Relaxed structures: LaSn

Shear strain was applied to LaSn between [100] and [010]. The strain is the decrease of the right angle between them, in hundredths of a radian. Only the atoms relaxed in the strained cells.

LaSn (Cmcm), relaxed in r2SCAN:
{"group": "Cmcm", "cell": {"a": 4.837, "b": 12.004, "c": 4.448}, "sites": [["La", "4c", 0, 0.1362, 0.75], ["Sn", "4c", 0, 0.4136, 0.75]]}

LaSn (Cmcm), relaxed in PBEsol:
{"group": "Cmcm", "cell": {"a": 4.77, "b": 11.835, "c": 4.385}, "sites": [["La", "4c", 0, 0.1364, 0.75], ["Sn", "4c", 0, 0.4138, 0.75]]}

LaSn (Cmcm), +1.5% shear strain between [100] and [010], relaxed in r2SCAN:
{"group": "P2_1/m", "cell": {"a": 4.837, "b": 4.448, "c": 6.438, "beta": 111.2}, "sites": [["La", "2e", 0.1345, 0.75, 0.2723], ["Sn", "2e", 0.4145, 0.75, 0.8271]]}

LaSn (Cmcm), +1.5% shear strain between [100] and [010], relaxed in PBEsol:
{"group": "P2_1/m", "cell": {"a": 4.77, "b": 4.384, "c": 6.347, "beta": 111.21}, "sites": [["La", "2e", 0.1342, 0.75, 0.2727], ["Sn", "2e", 0.4151, 0.75, 0.8275]]}

LaSn (Cmcm), +3% shear strain between [100] and [010], relaxed in r2SCAN:
{"group": "P2_1/m", "cell": {"a": 4.837, "b": 4.448, "c": 6.405, "beta": 110.46}, "sites": [["La", "2e", 0.1328, 0.75, 0.2724], ["Sn", "2e", 0.4154, 0.75, 0.827]]}

LaSn (Cmcm), +3% shear strain between [100] and [010], relaxed in PBEsol:
{"group": "P2_1/m", "cell": {"a": 4.771, "b": 4.384, "c": 6.314, "beta": 110.47}, "sites": [["La", "2e", 0.132, 0.75, 0.2727], ["Sn", "2e", 0.4164, 0.75, 0.8274]]}

LaSn (Cmcm), +4.5% shear strain between [100] and [010], relaxed in r2SCAN:
{"group": "P2_1/m", "cell": {"a": 4.838, "b": 4.448, "c": 6.372, "beta": 109.71}, "sites": [["La", "2e", 0.1311, 0.75, 0.2724], ["Sn", "2e", 0.4163, 0.75, 0.8269]]}

LaSn (Cmcm), +4.5% shear strain between [100] and [010], relaxed in PBEsol:
{"group": "P2_1/m", "cell": {"a": 4.771, "b": 4.384, "c": 6.281, "beta": 109.72}, "sites": [["La", "2e", 0.1298, 0.75, 0.2727], ["Sn", "2e", 0.4177, 0.75, 0.8273]]}
